Cubic Sc4P3Bi from first principles

Sc4P3Bi was derived from Y4Sb3Bi (Pm-3m) by replacing Sb by P, then replacing Y by Sc.

How was it computed?
r2SCAN: meta-GGA DFT (VASP), gave the structure
PBEsol: plane-wave DFT (VASP), relaxed for itself
MACE-MPA-0: machine-learned potential, relaxed for itself
Hartree-Fock: Hartree-Fock theory (VASP), relaxed for itself

Computing times, on virtual CPUs of a shared AMD EPYC server
Method | k-points | One run
r2SCAN (VASP) | 5×5×5 | 1.8 min on 1 CPU
PBEsol (VASP) | 5×5×5 | 44 s on 2 CPUs
HSE06 (VASP) | 3×3×3 | 3.2 min on 16 CPUs
Hartree-Fock (VASP) | 3×3×3 | 3.6 min on 16 CPUs
MACE-MPA-0 | n/a | under 1 s on 1 CPU
One run is the wall time to compute the 8-atom cell from scratch, at fixed geometry with those k-points, plus any analysis of its bands, orbitals and charges, which differs between methods. Semilocal runs correct the energies, forces and stresses of HSE06 (VASP) and Hartree-Fock (VASP) for a coarse k-mesh, and a single run's time leaves them out.

Spin-orbit coupling is left out of the properties listed below, though the crystal holds Bi. The formation energy's elemental references include orthorhombic P. Hartree-Fock is exact exchange with no correlation, and so no screening. Hartree-Fock typically makes a semiconductor's gap 5.9 eV too wide.

Where are the atoms?
The crystal is cubic (Pm-3m). Its primitive cell in POSCAR format:
Sc4P3Bi
1.0
5.5185 0 0
0 5.5185 0
0 0 5.5185
Sc P Bi
4 3 1
Direct
0 0 0
0 0.5 0.5
0.5 0 0.5
0.5 0.5 0
0.5 0 0
0 0.5 0
0 0 0.5
0.5 0.5 0.5

What is known of its stability?
At 0 K, SOGGA11 in the program VASP finds no imaginary vibration at the zone centre.

What does the calculation predict?
Property | Method and value
Band gap (eV) | r2SCAN gives 0.00, PBEsol gives 0.00, Hartree-Fock gives 4.38
Formation energy (eV/atom) | r2SCAN gives −1.338, PBEsol gives −1.195, MACE-MPA-0 gives −1.124
Volume per atom (Å³) | r2SCAN gives 21.01, PBEsol gives 20.21, MACE-MPA-0 gives 20.92, Hartree-Fock gives 23.06
Bulk modulus (GPa) | r2SCAN gives 89, PBEsol gives 91, MACE-MPA-0 gives 84
Shear modulus (GPa) | r2SCAN gives 57, PBEsol gives 56, MACE-MPA-0 gives 55
Debye temperature from elasticity (K) | r2SCAN gives 414, PBEsol gives 408, MACE-MPA-0 gives 406

It has no band gap in r2SCAN. It has none in HSE06 either. TASK in the program GPAW has no result, as it didn't converge within the allowed steps.